Relaxed structures: CaY6Se8

The amount of S in CaY6Se8 was varied, by putting it in place of one Se atom (5-fold site) in cells of 30 and 15 atoms. In each cell the atoms and the lattice relaxed.

CaY6Se8 (Fm-3m), relaxed in HSE06:
{"group": "Fm-3m", "cell": {"a": 11.47}, "sites": [["Ca", "4a", 0, 0, 0], ["Se", "8c", 0.25, 0.25, 0.25], ["Se", "24e", 0, 0, 0.2538], ["Y", "24d", 0, 0.25, 0.25]]}

S substituting for Se (5-fold site) in CaY6Se8 (Fm-3m), 6.25% S, relaxed in r2SCAN:
{"group": "Amm2", "cell": {"a": 11.449, "b": 11.475, "c": 11.513}, "sites": [["Ca", "2a", 0, 0, 0.9994], ["Ca", "2b", 0.5, 0, 0.501], ["S", "2b", 0.5, 0, 0.7453], ["Se", "2a", 0, 0, 0.2526], ["Se", "2a", 0, 0, 0.7473], ["Se", "2b", 0.5, 0, 0.2482], ["Se", "4c", 0.2465, 0, 0.5003], ["Se", "4c", 0.2545, 0, 0.0001], ["Se", "4d", 0, 0.2466, 0.5], ["Se", "4e", 0.5, 0.2459, 0.0005], ["Se", "8f", 0.2501, 0.2497, 0.7503], ["Y", "4c", 0.2509, 0, 0.2502], ["Y", "4c", 0.2569, 0, 0.7502], ["Y", "4d", 0, 0.2499, 0.7499], ["Y", "4e", 0.5, 0.2438, 0.7505], ["Y", "8f", 0.2503, 0.2499, 0.5003]]}

S substituting for Se (5-fold site) in CaY6Se8 (Fm-3m), 6.25% S, relaxed in PBEsol:
{"group": "Amm2", "cell": {"a": 11.3, "b": 11.332, "c": 11.369}, "sites": [["Ca", "2a", 0, 0, 0.9995], ["Ca", "2b", 0.5, 0, 0.5009], ["S", "2b", 0.5, 0, 0.7466], ["Se", "2a", 0, 0, 0.2546], ["Se", "2a", 0, 0, 0.7455], ["Se", "2b", 0.5, 0, 0.2462], ["Se", "4c", 0.2444, 0, 0.5004], ["Se", "4c", 0.2564, 0, 0.0002], ["Se", "4d", 0, 0.2446, 0.5], ["Se", "4e", 0.5, 0.244, 0.0005], ["Se", "8f", 0.2501, 0.2497, 0.7503], ["Y", "4c", 0.2509, 0, 0.2503], ["Y", "4c", 0.2567, 0, 0.7502], ["Y", "4d", 0, 0.2498, 0.75], ["Y", "4e", 0.5, 0.2438, 0.7505], ["Y", "8f", 0.2503, 0.25, 0.5003]]}

S substituting for Se (5-fold site) in CaY6Se8 (Fm-3m), 6.25% S, relaxed in r2SCAN+SOC:
{"group": "Amm2", "cell": {"a": 11.45, "b": 11.473, "c": 11.511}, "sites": [["Ca", "2a", 0, 0, 0.9994], ["Ca", "2b", 0.5, 0, 0.501], ["S", "2b", 0.5, 0, 0.7453], ["Se", "2a", 0, 0, 0.2526], ["Se", "2a", 0, 0, 0.7474], ["Se", "2b", 0.5, 0, 0.2482], ["Se", "4c", 0.2465, 0, 0.5003], ["Se", "4c", 0.2545, 0, 0.0001], ["Se", "4d", 0, 0.2466, 0.5], ["Se", "4e", 0.5, 0.246, 0.0004], ["Se", "8f", 0.2501, 0.2497, 0.7504], ["Y", "4c", 0.2509, 0, 0.2502], ["Y", "4c", 0.257, 0, 0.7501], ["Y", "4d", 0, 0.2499, 0.7499], ["Y", "4e", 0.5, 0.2439, 0.7504], ["Y", "8f", 0.2503, 0.2499, 0.5004]]}

S substituting for Se (5-fold site) in CaY6Se8 (Fm-3m), 6.25% S, relaxed in HSE06:
{"group": "Amm2", "cell": {"a": 11.412, "b": 11.44, "c": 11.479}, "sites": [["Ca", "2a", 0, 0, 0.9994], ["Ca", "2b", 0.5, 0, 0.501], ["S", "2b", 0.5, 0, 0.7456], ["Se", "2a", 0, 0, 0.2533], ["Se", "2a", 0, 0, 0.7467], ["Se", "2b", 0.5, 0, 0.2475], ["Se", "4c", 0.2458, 0, 0.5003], ["Se", "4c", 0.2552, 0, 0.0001], ["Se", "4d", 0, 0.2459, 0.5], ["Se", "4e", 0.5, 0.2452, 0.0005], ["Se", "8f", 0.2501, 0.2497, 0.7504], ["Y", "4c", 0.251, 0, 0.2502], ["Y", "4c", 0.2571, 0, 0.7501], ["Y", "4d", 0, 0.2499, 0.7499], ["Y", "4e", 0.5, 0.2438, 0.7504], ["Y", "8f", 0.2504, 0.2499, 0.5004]]}

S substituting for Se (5-fold site) in CaY6Se8 (Fm-3m), 12.5% S, relaxed in r2SCAN:
{"group": "I4mm", "cell": {"a": 8.08, "c": 11.508}, "sites": [["Ca", "2a", 0, 0, 0.9997], ["S", "2a", 0, 0, 0.7551], ["Se", "2a", 0, 0, 0.2517], ["Se", "4b", 0, 0.5, 0.2491], ["Se", "8c", 0.2454, 0.2454, 0.4996], ["Y", "4b", 0, 0.5, 0.4992], ["Y", "8c", 0.2439, 0.2439, 0.7497]]}

S substituting for Se (5-fold site) in CaY6Se8 (Fm-3m), 12.5% S, relaxed in PBEsol:
{"group": "I4mm", "cell": {"a": 7.979, "c": 11.363}, "sites": [["Ca", "2a", 0, 0, 0.9997], ["S", "2a", 0, 0, 0.7539], ["Se", "2a", 0, 0, 0.2535], ["Se", "4b", 0, 0.5, 0.2491], ["Se", "8c", 0.2435, 0.2435, 0.4995], ["Y", "4b", 0, 0.5, 0.4992], ["Y", "8c", 0.244, 0.244, 0.7496]]}

S substituting for Se (5-fold site) in CaY6Se8 (Fm-3m), 12.5% S, relaxed in r2SCAN+SOC:
{"group": "I4mm", "cell": {"a": 8.08, "c": 11.507}, "sites": [["Ca", "2a", 0, 0, 0.9997], ["S", "2a", 0, 0, 0.7551], ["Se", "2a", 0, 0, 0.2516], ["Se", "4b", 0, 0.5, 0.2491], ["Se", "8c", 0.2455, 0.2455, 0.4996], ["Y", "4b", 0, 0.5, 0.4991], ["Y", "8c", 0.2439, 0.2439, 0.7497]]}

S substituting for Se (5-fold site) in CaY6Se8 (Fm-3m), 12.5% S, relaxed in HSE06:
{"group": "I4mm", "cell": {"a": 8.055, "c": 11.473}, "sites": [["Ca", "2a", 0, 0, 0.9998], ["S", "2a", 0, 0, 0.7548], ["Se", "2a", 0, 0, 0.2523], ["Se", "4b", 0, 0.5, 0.2489], ["Se", "8c", 0.2447, 0.2447, 0.4996], ["Y", "4b", 0, 0.5, 0.499], ["Y", "8c", 0.2437, 0.2437, 0.7497]]}
